Trigonal NaLiAs2O6 from first principles

NaLiAs2O6 was built from LiAsO3 (R-3) by replacing 50% of the Li by Na in an ordered pattern.

Method
PBEsol: plane-wave DFT (VASP), gave the structure
G0W0@HSE06: many-body GW (VASP), at the PBEsol geometry
SevenNet-l3i5: machine-learned potential, relaxed for itself

Computing times, on virtual CPUs of a shared AMD EPYC server
Method | k-points | One run
PBEsol (VASP) | 7×7×7 | not given
r2SCAN (GPAW) | 7×7×7 | 4.4 min on 8 CPUs
mTASK (VASP) | 7×7×7 | not given
PBE0 (VASP) | 4×4×4 | not given
HSE06 (VASP) | 4×4×4 | not given
G0W0@HSE06 (VASP) | 3×3×3 | not given
evGW@r2SCAN (VASP) | 3×3×3 | not given
G0W0+BSE (VASP) | 7×7×7 | not given
SevenNet-l3i5 | n/a | under 1 s on 1 CPU
One run is the wall time to compute the 10-atom cell from scratch, at fixed geometry with those k-points, plus any analysis of its bands, orbitals and charges, which differs between methods. The time of a method with +BSE in its name includes its semilocal bands and screening, but not the run whose gap it borrows.

The G0W0@HSE06 gap is rough, as its basis and k-mesh aren't fully converged.

Structure
data_NaLiAs2O6
_symmetry_space_group_name_H-M 'R3'
_symmetry_Int_Tables_number 146
_cell_length_a 4.902
_cell_length_b 4.902
_cell_length_c 15.863
_cell_angle_alpha 90
_cell_angle_beta 90
_cell_angle_gamma 120
loop_
_atom_site_label
_atom_site_fract_x
_atom_site_fract_y
_atom_site_fract_z
Na1 0 0 0.8596
Li1 0 0 0.1073
O1 0.6283 0.0045 0.0706
O2 0.0483 0.3289 0.2718
As1 0 0 0.667
As2 0 0 0.339

Properties
Property | PBEsol | G0W0@HSE06 | SevenNet-l3i5
Band gap (eV) | 3.43 | 6.67 | n/a
Formation energy (eV/atom) | −1.639 | n/a | −1.526
Volume per atom (Å³) | 11.00 | n/a | 11.51
Mean static permittivity | 8.9 | n/a | n/a
Bulk modulus (GPa) | 60 | n/a | 61

In PBEsol the gap is indirect; the valence edge is mainly O p; the conduction edge is mainly O p, As s and O s. evGW@r2SCAN tends to overestimate gaps. The self-consistent evGW@r2SCAN in the program VASP gives a band gap of 7.03 eV. Excitons were added by the Bethe-Salpeter equation (G0W0+BSE, in VASP), on PBEsol bands moved rigidly to the gap of G0W0@HSE06. In tests, such excitons' binding energies lay up to 35% above those of published calculations. The ions are held still. In a polar crystal their screening weakens the real binding, at times severalfold if it is well under 1 eV. The equation's k-mesh and limited bands can put its refractive index 5% off, or 10% near the absorption edge. Too narrow a borrowed gap puts the excitons too low by as much, and an index too high. In G0W0+BSE, the lowest direct exciton's binding energy is 0.90 eV, the lowest bright exciton's energy is 5.95 eV and the mean refractive index at 589 nm is 1.80. The binding energy counts from the smallest direct gap, and that exciton is bright.

Stability
At 0 K, PBEsol finds no imaginary vibration at the zone centre. Its PBEsol energy of mixing from LiAsO3 and NaAsO3 in the R-3 structure is +6 meV/atom.